Computed properties of PdAg2Au (P3m1)

This crystal was modelled from PdAg2In (P3m1; itself made from Ag by substitution) by replacing In by Au.

How was it computed?
The DFT code relaxed the cell in PBEsol, with the DFT code's soft PAW datasets, plane waves to 420 eV, Gaussian smearing of 0.1 eV. A copy was also relaxed with the machine-learned potential SevenNet-0.

Computing times, on virtual CPUs of a shared Intel Xeon (Granite Rapids) server
Method | k-points | One run
PBEsol | 14×14×4 | 54 s on 1 CPU
r2SCAN | 14×14×4 | 48 s on 1 CPU
SevenNet-0 | n/a | under 1 s on 1 CPU
One run is the wall time to compute the 4-atom cell from scratch, at fixed geometry with those k-points, plus any analysis of its bands, orbitals and charges, which differs between methods.

The plasma energy is the unscreened one, from the bands' slopes on the Fermi surface, which was sampled on a fine grid of its own, and not on the k-mesh. It is not the plasmon's energy, which is shifted by transitions between bands. Among metals that have been measured, Drude fits to optical data mostly come within 10% of such values for simple and noble metals. They are up to about 40% lower for transition metals and their compounds, and lower still for strongly correlated ones. The mean over directions is a root mean square. Spin-orbit coupling can matter with Au: in tests on metals with 5d elements, it lowered the plasma energy by 5% typically and 17% at most. The resistivity is only the part that phonons cause in a perfect, ordered crystal, by the Boltzmann equation with harmonic phonons and no thermal expansion. In tests, half of 39 compounds measured 1.2 to 2 times PBEsol's, in part from their defects. A third measured more, carbides often several times as much, and a few somewhat less. Spin-orbit coupling is left out, and can matter with Au: in tests with Ta, W, Re, Ir and Pt, leaving it out put the resistivity 4 to 36% low. The mean over directions is the inverse of the mean conductivity, and is near a polycrystal's value.

Where are the atoms?
The crystal is trigonal (P3m1). Its primitive cell in POSCAR format:
PdAg2Au
1.0
2.8172 0 0
-1.4086 2.4398 0
0 0 9.4048
Pd Ag Au
1 2 1
Direct
0 0 0.3731
0.6667 0.3333 0.1299
0 0 0.8768
0.6667 0.3333 0.6202

What does the calculation predict?
Property | Method and value
Formation energy (eV/atom) | PBEsol gives −0.034, SevenNet-0 gives −0.023
Volume per atom (Å³) | PBEsol gives 16.16, SevenNet-0 gives 17.42
Resistivity from phonons at 300 K (mean over directions), in μΩ cm | PBEsol gives 2.92
Drude plasma energy (mean over directions), in eV | PBEsol gives 6.89

It has no band gap in PBEsol. With denser meshes of phonons and over the Fermi surface, PBEsol gives a resistivity from phonons at 300 K (mean over directions) of 3.21 μΩ cm.

What is known of its stability?
At 0 K, PBEsol finds no imaginary vibration in a supercell of 72 atoms.